Relaxed structures: Ca2PdAu

Biaxial strain was applied to Ca2PdAu in the (110) plane. Positive strain is tensile. The atoms and the rest of the lattice relaxed, so that the only stress is the imposed one.

Ca2PdAu (Fm-3m), relaxed in AM05 (VASP):
{"group": "Fm-3m", "cell": {"a": 7.07}, "sites": [["Au", "4b", 0, 0, 0.5], ["Ca", "8c", 0.25, 0.25, 0.25], ["Pd", "4a", 0, 0, 0]]}

Ca2PdAu (Fm-3m), relaxed in SOGGA (VASP):
{"group": "Fm-3m", "cell": {"a": 7.027}, "sites": [["Au", "4b", 0, 0, 0.5], ["Ca", "8c", 0.25, 0.25, 0.25], ["Pd", "4a", 0, 0, 0]]}

Ca2PdAu (Fm-3m), relaxed in MS2 (VASP):
{"group": "Fm-3m", "cell": {"a": 7.132}, "sites": [["Au", "4b", 0, 0, 0.5], ["Ca", "8c", 0.25, 0.25, 0.25], ["Pd", "4a", 0, 0, 0]]}

Ca2PdAu (Fm-3m), -1% biaxial strain in the (110) plane, relaxed in r2SCAN (our DFT code):
{"group": "Immm", "cell": {"a": 4.982, "b": 5.078, "c": 7.046}, "sites": [["Au", "2c", 0, 0, 0.5], ["Ca", "4j", 0, 0.5, 0.2506], ["Pd", "2a", 0, 0, 0]]}

Ca2PdAu (Fm-3m), -1% biaxial strain in the (110) plane, relaxed in PBEsol (our DFT code):
{"group": "Immm", "cell": {"a": 4.93, "b": 5.024, "c": 6.973}, "sites": [["Au", "2c", 0, 0, 0.5], ["Ca", "4j", 0, 0.5, 0.2506], ["Pd", "2a", 0, 0, 0]]}

Ca2PdAu (Fm-3m), -1% biaxial strain in the (110) plane, relaxed in SOGGA (VASP):
{"group": "Immm", "cell": {"a": 4.92, "b": 5.012, "c": 6.957}, "sites": [["Au", "2c", 0, 0, 0.5], ["Ca", "4j", 0, 0.5, 0.2506], ["Pd", "2a", 0, 0, 0]]}

Ca2PdAu (Fm-3m), -1% biaxial strain in the (110) plane, relaxed in MS2 (VASP):
{"group": "Immm", "cell": {"a": 4.992, "b": 5.088, "c": 7.06}, "sites": [["Au", "2c", 0, 0, 0.5], ["Ca", "4j", 0, 0.5, 0.2505], ["Pd", "2a", 0, 0, 0]]}

Ca2PdAu (Fm-3m), -1% biaxial strain in the (110) plane, relaxed in HSE06 (our DFT code):
{"group": "Immm", "cell": {"a": 5.041, "b": 5.14, "c": 7.129}, "sites": [["Au", "2c", 0, 0, 0.5], ["Ca", "4j", 0, 0.5, 0.2507], ["Pd", "2a", 0, 0, 0]]}

Ca2PdAu (Fm-3m), -0.5% biaxial strain in the (110) plane, relaxed in r2SCAN (our DFT code):
{"group": "Immm", "cell": {"a": 5.007, "b": 5.055, "c": 7.081}, "sites": [["Au", "2c", 0, 0, 0.5], ["Ca", "4j", 0, 0.5, 0.2503], ["Pd", "2a", 0, 0, 0]]}

Ca2PdAu (Fm-3m), -0.5% biaxial strain in the (110) plane, relaxed in PBEsol (our DFT code):
{"group": "Immm", "cell": {"a": 4.955, "b": 5.002, "c": 7.008}, "sites": [["Au", "2c", 0, 0, 0.5], ["Ca", "4j", 0, 0.5, 0.2503], ["Pd", "2a", 0, 0, 0]]}

Ca2PdAu (Fm-3m), -0.5% biaxial strain in the (110) plane, relaxed in SOGGA (VASP):
{"group": "Immm", "cell": {"a": 4.944, "b": 4.99, "c": 6.992}, "sites": [["Au", "2c", 0, 0, 0.5], ["Ca", "4j", 0, 0.5, 0.2503], ["Pd", "2a", 0, 0, 0]]}

Ca2PdAu (Fm-3m), -0.5% biaxial strain in the (110) plane, relaxed in MS2 (VASP):
{"group": "Immm", "cell": {"a": 5.018, "b": 5.065, "c": 7.096}, "sites": [["Au", "2c", 0, 0, 0.5], ["Ca", "4j", 0, 0.5, 0.2503], ["Pd", "2a", 0, 0, 0]]}

Ca2PdAu (Fm-3m), -0.5% biaxial strain in the (110) plane, relaxed in HSE06 (our DFT code):
{"group": "Immm", "cell": {"a": 5.067, "b": 5.116, "c": 7.165}, "sites": [["Au", "2c", 0, 0, 0.5], ["Ca", "4j", 0, 0.5, 0.2503], ["Pd", "2a", 0, 0, 0]]}

Ca2PdAu (Fm-3m), +0.5% biaxial strain in the (110) plane, relaxed in r2SCAN (our DFT code):
{"group": "Immm", "cell": {"a": 5.009, "b": 5.058, "c": 7.153}, "sites": [["Au", "2c", 0, 0, 0.5], ["Ca", "4j", 0, 0.5, 0.2503], ["Pd", "2a", 0, 0, 0]]}

Ca2PdAu (Fm-3m), +0.5% biaxial strain in the (110) plane, relaxed in PBEsol (our DFT code):
{"group": "Immm", "cell": {"a": 4.959, "b": 5.005, "c": 7.078}, "sites": [["Au", "2c", 0, 0, 0.5], ["Ca", "4j", 0, 0.5, 0.2503], ["Pd", "2a", 0, 0, 0]]}

Ca2PdAu (Fm-3m), +0.5% biaxial strain in the (110) plane, relaxed in SOGGA (VASP):
{"group": "Immm", "cell": {"a": 4.948, "b": 4.994, "c": 7.063}, "sites": [["Au", "2c", 0, 0, 0.5], ["Ca", "4j", 0, 0.5, 0.2503], ["Pd", "2a", 0, 0, 0]]}

Ca2PdAu (Fm-3m), +0.5% biaxial strain in the (110) plane, relaxed in MS2 (VASP):
{"group": "Immm", "cell": {"a": 5.021, "b": 5.068, "c": 7.167}, "sites": [["Au", "2c", 0, 0, 0.5], ["Ca", "4j", 0, 0.5, 0.2503], ["Pd", "2a", 0, 0, 0]]}

Ca2PdAu (Fm-3m), +0.5% biaxial strain in the (110) plane, relaxed in HSE06 (our DFT code):
{"group": "Immm", "cell": {"a": 5.066, "b": 5.118, "c": 7.237}, "sites": [["Au", "2c", 0, 0, 0.5], ["Ca", "4j", 0, 0.5, 0.2503], ["Pd", "2a", 0, 0, 0]]}

Ca2PdAu (Fm-3m), +1% biaxial strain in the (110) plane, relaxed in r2SCAN (our DFT code):
{"group": "Immm", "cell": {"a": 4.987, "b": 5.083, "c": 7.188}, "sites": [["Au", "2c", 0, 0, 0.5], ["Ca", "4j", 0, 0.5, 0.2506], ["Pd", "2a", 0, 0, 0]]}

Ca2PdAu (Fm-3m), +1% biaxial strain in the (110) plane, relaxed in PBEsol (our DFT code):
{"group": "Immm", "cell": {"a": 4.937, "b": 5.03, "c": 7.114}, "sites": [["Au", "2c", 0, 0, 0.5], ["Ca", "4j", 0, 0.5, 0.2506], ["Pd", "2a", 0, 0, 0]]}

Ca2PdAu (Fm-3m), +1% biaxial strain in the (110) plane, relaxed in AM05 (VASP):
{"group": "Immm", "cell": {"a": 4.957, "b": 5.049, "c": 7.14}, "sites": [["Au", "2c", 0, 0, 0.5], ["Ca", "4j", 0, 0.5, 0.2506], ["Pd", "2a", 0, 0, 0]]}

Ca2PdAu (Fm-3m), +1% biaxial strain in the (110) plane, relaxed in SOGGA (VASP):
{"group": "Immm", "cell": {"a": 4.927, "b": 5.019, "c": 7.098}, "sites": [["Au", "2c", 0, 0, 0.5], ["Ca", "4j", 0, 0.5, 0.2506], ["Pd", "2a", 0, 0, 0]]}

Ca2PdAu (Fm-3m), +1% biaxial strain in the (110) plane, relaxed in MS2 (VASP):
{"group": "Immm", "cell": {"a": 5.0, "b": 5.093, "c": 7.203}, "sites": [["Au", "2c", 0, 0, 0.5], ["Ca", "4j", 0, 0.5, 0.2505], ["Pd", "2a", 0, 0, 0]]}

Ca2PdAu (Fm-3m), +1% biaxial strain in the (110) plane, relaxed in HSE06 (our DFT code):
{"group": "Immm", "cell": {"a": 5.04, "b": 5.143, "c": 7.273}, "sites": [["Au", "2c", 0, 0, 0.5], ["Ca", "4j", 0, 0.5, 0.2507], ["Pd", "2a", 0, 0, 0]]}

Ca2PdAu (Fm-3m), +1% biaxial strain in the (110) plane, other dimensions held, relaxed in r2SCAN (our DFT code):
{"group": "Immm", "cell": {"a": 5.032, "b": 5.083, "c": 7.188}, "sites": [["Au", "2c", 0, 0, 0.5], ["Ca", "4j", 0, 0.5, 0.2503], ["Pd", "2a", 0, 0, 0]]}

Ca2PdAu (Fm-3m), +1% biaxial strain in the (110) plane, other dimensions held, relaxed in PBEsol (our DFT code):
{"group": "Immm", "cell": {"a": 4.98, "b": 5.03, "c": 7.114}, "sites": [["Au", "2c", 0, 0, 0.5], ["Ca", "4j", 0, 0.5, 0.2503], ["Pd", "2a", 0, 0, 0]]}

Ca2PdAu (Fm-3m), +1% biaxial strain in the (110) plane, other dimensions held, relaxed in SOGGA (VASP):
{"group": "Immm", "cell": {"a": 4.969, "b": 5.019, "c": 7.098}, "sites": [["Au", "2c", 0, 0, 0.5], ["Ca", "4j", 0, 0.5, 0.2503], ["Pd", "2a", 0, 0, 0]]}

Ca2PdAu (Fm-3m), +1% biaxial strain in the (110) plane, other dimensions held, relaxed in MS2 (VASP):
{"group": "Immm", "cell": {"a": 5.043, "b": 5.093, "c": 7.203}, "sites": [["Au", "2c", 0, 0, 0.5], ["Ca", "4j", 0, 0.5, 0.2503], ["Pd", "2a", 0, 0, 0]]}

Ca2PdAu (Fm-3m), +1% biaxial strain in the (110) plane, other dimensions held, relaxed in HSE06 (our DFT code):
{"group": "Immm", "cell": {"a": 5.092, "b": 5.143, "c": 7.273}, "sites": [["Au", "2c", 0, 0, 0.5], ["Ca", "4j", 0, 0.5, 0.2503], ["Pd", "2a", 0, 0, 0]]}
